Relaxed structures: YAg2

Films of YAg2 with (100) faces were cut to different thicknesses. Each has the bulk's composition, and bare surfaces. The in-plane lattice was held at the bulk's, and all atoms relaxed.

YAg2 (I4/mmm), relaxed in LDA (Quantum ESPRESSO):
{"group": "I4/mmm", "cell": {"a": 3.63, "c": 8.996}, "sites": [["Ag", "4e", 0, 0, 0.3289], ["Y", "2a", 0, 0, 0]]}

The (100) surface of YAg2 (I4/mmm), 3.6 Å film, relaxed in LDA (Quantum ESPRESSO):
6
Lattice="8.9956 0 0 0 3.6302 0 0 0 14.8155" pbc="T T F"
Y 4.498 1.815 6.34
Ag 1.407 1.815 6.772
Ag 7.588 1.815 6.772
Ag 3.09 0 8.044
Ag 5.905 0 8.044
Y 0 0 8.475

The (100) surface of YAg2 (I4/mmm), 5.4 Å film, relaxed in LDA (Quantum ESPRESSO):
9
Lattice="8.9956 0 0 0 3.6302 0 0 0 16.631" pbc="T T F"
Y 4.498 1.815 6.523
Ag 1.497 1.815 6.634
Ag 7.499 1.815 6.634
Y 0 0 8.315
Ag 2.999 0 8.315
Ag 5.997 0 8.315
Ag 1.497 1.815 9.997
Ag 7.499 1.815 9.997
Y 4.498 1.815 10.108

The (100) surface of YAg2 (I4/mmm), 7.3 Å film, relaxed in LDA (Quantum ESPRESSO):
12
Lattice="8.9956 0 0 0 3.6302 0 0 0 18.4465" pbc="T T F"
Y 4.498 1.815 6.487
Ag 1.446 1.815 6.657
Ag 7.55 1.815 6.657
Ag 2.964 0 8.207
Ag 6.031 0 8.207
Y 0 0 8.388
Y 4.498 1.815 10.059
Ag 1.534 1.815 10.239
Ag 7.462 1.815 10.239
Ag 3.052 0 11.789
Ag 5.943 0 11.789
Y 0 0 11.959

The (100) surface of YAg2 (I4/mmm), 9.1 Å film, relaxed in LDA (Quantum ESPRESSO):
15
Lattice="8.9956 0 0 0 3.6302 0 0 0 20.262" pbc="T T F"
Y 4.498 1.815 6.498
Ag 1.464 1.815 6.62
Ag 7.532 1.815 6.62
Ag 2.983 0 8.235
Ag 6.012 0 8.235
Y 0 0 8.327
Ag 1.57 1.815 10.131
Y 4.498 1.815 10.131
Ag 7.425 1.815 10.131
Y 0 0 11.935
Ag 2.983 0 12.027
Ag 6.012 0 12.027
Ag 1.464 1.815 13.642
Ag 7.532 1.815 13.642
Y 4.498 1.815 13.764
